Relaxed structures: VTe2

Hydrostatic pressure was applied to VTe2. The atoms and the lattice relaxed at each pressure.

VTe2 (R3m), spin-polarized, relaxed in rev-vdW-DF2 (VASP):
{"group": "R3m", "cell": {"a": 3.597, "c": 20.014}, "sites": [["Te", "3a", 0, 0, 0.5801], ["Te", "3a", 0, 0, 0.7529], ["V", "3a", 0, 0, 0.0002]]}

VTe2 (R3m), spin-polarized, relaxed in optPBE-vdW (VASP):
{"group": "R3m", "cell": {"a": 3.644, "c": 21.143}, "sites": [["Te", "3a", 0, 0, 0.2507], ["Te", "3a", 0, 0, 0.4162], ["V", "3a", 0, 0, 0]]}

VTe2 (R3m), at 0.5 GPa, spin-polarized, relaxed in rev-vdW-DF2 (VASP):
{"group": "R3m", "cell": {"a": 3.588, "c": 19.842}, "sites": [["Te", "3a", 0, 0, 0.2465], ["Te", "3a", 0, 0, 0.4206], ["V", "3a", 0, 0, 0.9998]]}

VTe2 (R3m), at 0.5 GPa, spin-polarized, relaxed in optPBE-vdW (VASP):
{"group": "R3m", "cell": {"a": 3.637, "c": 20.674}, "sites": [["Te", "3a", 0, 0, 0.5822], ["Te", "3a", 0, 0, 0.7509], ["V", "3a", 0, 0, 0.0001]]}

VTe2 (R3m), at 1 GPa, spin-polarized, relaxed in rev-vdW-DF2 (VASP):
{"group": "R3m", "cell": {"a": 3.579, "c": 19.706}, "sites": [["Te", "3a", 0, 0, 0.2459], ["Te", "3a", 0, 0, 0.4212], ["V", "3a", 0, 0, 0.9998]]}

VTe2 (R3m), at 1 GPa, spin-polarized, relaxed in optPBE-vdW (VASP):
{"group": "R3m", "cell": {"a": 3.629, "c": 20.374}, "sites": [["Te", "3a", 0, 0, 0.5811], ["Te", "3a", 0, 0, 0.7519], ["V", "3a", 0, 0, 0.0001]]}

VTe2 (R3m), at 1 GPa, spin-polarized, relaxed in r2SCAN+D3(BJ) (GPAW):
{"group": "R3m", "cell": {"a": 3.599, "c": 19.978}, "sites": [["Te", "3a", 0, 0, 0.5806], ["Te", "3a", 0, 0, 0.7524], ["V", "3a", 0, 0, 0.0001]]}

VTe2 (R3m), at 1.5 GPa, spin-polarized, relaxed in rev-vdW-DF2 (VASP):
{"group": "R3m", "cell": {"a": 3.57, "c": 19.598}, "sites": [["Te", "3a", 0, 0, 0.2455], ["Te", "3a", 0, 0, 0.4216], ["V", "3a", 0, 0, 0.9998]]}

VTe2 (R3m), at 1.5 GPa, spin-polarized, relaxed in optPBE-vdW (VASP):
{"group": "R3m", "cell": {"a": 3.621, "c": 20.161}, "sites": [["Te", "3a", 0, 0, 0.2474], ["Te", "3a", 0, 0, 0.4197], ["V", "3a", 0, 0, 0.9999]]}

VTe2 (R3m), at 1.5 GPa, spin-polarized, relaxed in r2SCAN+D3(BJ) (GPAW):
{"group": "R3m", "cell": {"a": 3.593, "c": 19.81}, "sites": [["Te", "3a", 0, 0, 0.5799], ["Te", "3a", 0, 0, 0.753], ["V", "3a", 0, 0, 0.0001]]}
